Magnetic moments of KAgCoO2 (P-1)

The starting structure is that of KLiCoO2 (C2/m), with Li replaced by Ag.

Method
VASP relaxed the atoms and the lattice in PBE+U, with PBE PAW potentials (O, K_sv, Co, Ag), a 520 eV cutoff, Gaussian smearing of 0.05 eV, U = 3.32 eV on Co d and 4×3×3 k-points along the computed cell's own vectors. r2SCAN was run once at that geometry, with no U, from the same starting spins. The spins are collinear and spin–orbit coupling is left out, so no moment has an orbital part. An atom's moment is the part within a sphere round it, so the atoms' moments needn't add up to the cell's. In a test, such moments on V to Ni lay typically 0.2 to 0.4 μB from measured ordered moments. In a test, a search of spin orders like the one below ended with antiparallel spins for three in four known antiferromagnets, and with parallel ones for seven in eight ferromagnets.

Computing times, on virtual CPUs of a shared Intel Xeon server
Method | k-points | Work | Runs | Total CPU time
PBE+U (VASP) | 4×3×3 | 1 cell of 20 atoms, relaxed | 31 | 26 h
r2SCAN (VASP) | 4×3×3 | 1 cell of 20 atoms, fixed geometry | 1 | 77 min
A total includes any relaxation, mostly from another method's geometry, and further runs for band edges, spin states, other properties or references, whose cells and meshes can differ.

A machine-learned potential finds that the relaxed structure, once disturbed, distorts and gains about 8 meV per atom or more. The atoms moved far, or the cell changed much in shape, as it relaxed. So its bonds may not be those of the starting structure. In a metal, r2SCAN tends to overstate moments. The PBE+U formation energy is against the pure elements, each relaxed by the same method but with no U on Co. It includes the fitted corrections of Wang et al. (2021) that the Materials Project uses: −0.687 eV for each O and −1.638 eV for each Co. In a test on known compounds, such values lay typically 0.05 eV per atom from measured enthalpies, and over 0.18 in one case of ten. It doesn't show whether the crystal is stable against other compounds.

Structure
The crystal is triclinic (P-1). Its 20-atom cell in extended XYZ format, in Å:
20
Lattice="-0.0352 6.4416 0.0169 0.5182 -1.5945 7.054 8.0533 -1.656 -0.8892" pbc="T T T"
O 3.434 3.192 5.288
O 2.992 4.82 2.418
O 5.526 1.592 3.773
O 5.085 3.22 0.902
O 3.455 0.009 5.293
O 2.856 1.593 2.63
O 5.698 -1.623 3.543
O 5.098 -0.038 0.88
K 2.345 3.175 0.395
K 6.174 3.237 5.795
K 2.383 -0.034 0.296
K 6.171 0.004 5.877
Co 3.678 1.602 4.401
Co 4.84 4.81 1.789
Co 3.771 -1.609 4.223
Co 4.783 1.579 1.95
Ag 1.344 3.277 3.364
Ag 7.175 3.135 2.826
Ag 1.335 -0.047 3.332
Ag 7.219 0.018 2.841

Spin moments in μB, in the same order of atoms:
PBE+U: 0.17 0.07 0.07 0.17 0.17 0.14 0.14 0.17 0.00 0.00 0.00 0.00 2.88 2.88 −2.53 −2.53 0.01 0.01 0.01 0.01
r2SCAN: 0.17 0.06 0.06 0.17 0.17 0.14 0.14 0.17 0.00 0.00 0.00 0.00 2.79 2.79 −2.44 −2.44 0.01 0.01 0.02 0.02

Results
Net spin moment of the 20-atom cell: PBE+U gives 2.00 μB, r2SCAN gives 1.99 μB
Formation energy: PBE+U gives −1.028 eV/atom
Volume: PBE+U gives 18.43 Å³ per atom

In PBE+U the state given has antiparallel spins that don't cancel, and no gap or one of under 0.1 eV. Its spins started with sizes of 4 μB on Co. The cell was doubled to hold this order. The crystal was first relaxed from a start with parallel spins, and two other patterns of signs were then tried at that geometry. The lower lay 14 meV per atom of Co below the first state, so it was relaxed in its turn and is the one given. The first had parallel spins, with a net moment of 13.50 μB for this cell. An order that wasn't tried may lie lower. The relaxation kept the symmetry of the atoms and their starting spins. Any distortions of under 0.02 Å were then averaged out. The crystal started in the space group C2/m and ended in P-1. That change may belong to this one state at 0 K, and need not be seen in a sample.